Relaxed structures: Pt2Pd2Sn

The outermost plane of Pd on both faces of a (100) film of Pt2Pd2Sn was replaced by Co, Ni or Cu. The film has 15 atoms in its cell. They relaxed, at the in-plane lattice that an earlier step gave it.

A (100) film of Pt2Pd2Sn, about 9 Å thick ({100} on the underlying tetragonal axes), relaxed in PBEsol:
15
Lattice="4.042 0 0 0 6.2013 0 0 0 21.6995" pbc="T T F"
Pd 2.021 5.727 6.691
Pt 0 1.315 7.28
Sn 2.021 3.143 7.491
Pt 0 4.964 8.315
Pd 2.021 0.719 9.086
Pd 0 2.557 9.667
Pt 2.021 4.351 10.137
Sn 0 0.092 10.85
Pt 2.021 2.034 11.562
Pd 0 3.829 12.033
Pd 2.021 5.666 12.614
Pt 0 1.421 13.384
Sn 2.021 3.242 14.208
Pt 0 5.07 14.42
Pd 2.021 0.658 15.008

A (100) film of Pt2Pd2Sn, about 9 Å thick ({100} on the underlying tetragonal axes), relaxed in r2SCAN:
15
Lattice="4.042 0 0 0 6.2013 0 0 0 21.6995" pbc="T T F"
Pd 2.021 5.752 6.604
Pt 0 1.368 7.22
Sn 2.021 3.181 7.456
Pt 0 4.979 8.264
Pd 2.021 0.728 9.043
Pd 0 2.561 9.654
Pt 2.021 4.371 10.133
Sn 0 0.092 10.85
Pt 2.021 2.014 11.567
Pd 0 3.825 12.045
Pd 2.021 5.657 12.657
Pt 0 1.407 13.435
Sn 2.021 3.204 14.243
Pt 0 5.017 14.48
Pd 2.021 0.633 15.096

A (100) film of Pt2Pd2Sn, about 9 Å thick ({100} on the underlying tetragonal axes), with Co for the outermost Pd, spin-polarized, relaxed in PBEsol:
15
Lattice="4.042 0 0 0 6.2013 0 0 0 21.3183" pbc="T T F"
Co 2.021 5.775 6.738
Pt 0 1.199 7.073
Sn 2.021 3.11 7.32
Pt 0 4.918 8.023
Pd 2.021 0.709 8.914
Pd 0 2.572 9.449
Pt 2.021 4.355 9.953
Sn 0 0.092 10.659
Pt 2.021 2.03 11.366
Pd 0 3.813 11.869
Pd 2.021 5.676 12.404
Pt 0 1.467 13.295
Sn 2.021 3.275 13.998
Pt 0 5.186 14.246
Co 2.021 0.61 14.581

A (100) film of Pt2Pd2Sn, about 9 Å thick ({100} on the underlying tetragonal axes), with Co for the outermost Pd, spin-polarized, relaxed in r2SCAN:
15
Lattice="4.042 0 0 0 6.2013 0 0 0 21.3183" pbc="T T F"
Co 2.021 5.854 6.591
Pt 0 1.256 7.008
Sn 2.021 3.121 7.324
Pt 0 4.91 7.956
Pd 2.021 0.718 8.879
Pd 0 2.566 9.443
Pt 2.021 4.373 9.937
Sn 0 0.092 10.659
Pt 2.021 2.012 11.381
Pd 0 3.819 11.875
Pd 2.021 5.667 12.44
Pt 0 1.475 13.362
Sn 2.021 3.264 13.994
Pt 0 5.129 14.31
Co 2.021 0.531 14.727

A (100) film of Pt2Pd2Sn, about 9 Å thick ({100} on the underlying tetragonal axes), with Ni for the outermost Pd, spin-polarized, relaxed in PBEsol:
15
Lattice="4.042 0 0 0 6.2013 0 0 0 21.3183" pbc="T T F"
Ni 2.021 5.755 6.749
Pt 0 1.217 7.101
Sn 2.021 3.13 7.307
Pt 0 4.921 8.056
Pd 2.021 0.716 8.921
Pd 0 2.562 9.462
Pt 2.021 4.349 9.943
Sn 0 0.092 10.659
Pt 2.021 2.036 11.375
Pd 0 3.823 11.856
Pd 2.021 5.669 12.397
Pt 0 1.464 13.263
Sn 2.021 3.255 14.012
Pt 0 5.168 14.218
Ni 2.021 0.63 14.57

A (100) film of Pt2Pd2Sn, about 9 Å thick ({100} on the underlying tetragonal axes), with Ni for the outermost Pd, spin-polarized, relaxed in r2SCAN (doubtful):
15
Lattice="4.042 0 0 0 6.2013 0 0 0 21.3183" pbc="T T F"
Ni 2.021 5.884 6.617
Pt 0 1.281 7.014
Sn 2.021 3.165 7.338
Pt 0 4.926 7.929
Pd 2.021 0.701 8.843
Pd 0 2.576 9.443
Pt 2.021 4.387 9.952
Sn 0 0.092 10.659
Pt 2.021 1.998 11.366
Pd 0 3.81 11.876
Pd 2.021 5.684 12.476
Pt 0 1.459 13.389
Sn 2.021 3.221 13.98
Pt 0 5.105 14.305
Ni 2.021 0.501 14.701

A (100) film of Pt2Pd2Sn, about 9 Å thick ({100} on the underlying tetragonal axes), with Cu for the outermost Pd, relaxed in PBEsol:
15
Lattice="4.042 0 0 0 6.2013 0 0 0 21.3183" pbc="T T F"
Cu 2.021 5.849 6.646
Pt 0 1.269 7.085
Sn 2.021 3.129 7.388
Pt 0 4.916 7.988
Pd 2.021 0.702 8.907
Pd 0 2.571 9.463
Pt 2.021 4.364 9.951
Sn 0 0.092 10.659
Pt 2.021 2.022 11.367
Pd 0 3.814 11.855
Pd 2.021 5.684 12.411
Pt 0 1.469 13.331
Sn 2.021 3.256 13.931
Pt 0 5.116 14.233
Cu 2.021 0.536 14.672

A (100) film of Pt2Pd2Sn, about 9 Å thick ({100} on the underlying tetragonal axes), with Cu for the outermost Pd, relaxed in r2SCAN:
15
Lattice="4.042 0 0 0 6.2013 0 0 0 21.3183" pbc="T T F"
Cu 2.021 5.893 6.573
Pt 0 1.313 7.021
Sn 2.021 3.163 7.359
Pt 0 4.933 7.919
Pd 2.021 0.71 8.867
Pd 0 2.584 9.442
Pt 2.021 4.387 9.951
Sn 0 0.092 10.659
Pt 2.021 1.999 11.367
Pd 0 3.801 11.876
Pd 2.021 5.675 12.451
Pt 0 1.453 13.399
Sn 2.021 3.222 13.959
Pt 0 5.072 14.297
Cu 2.021 0.492 14.746
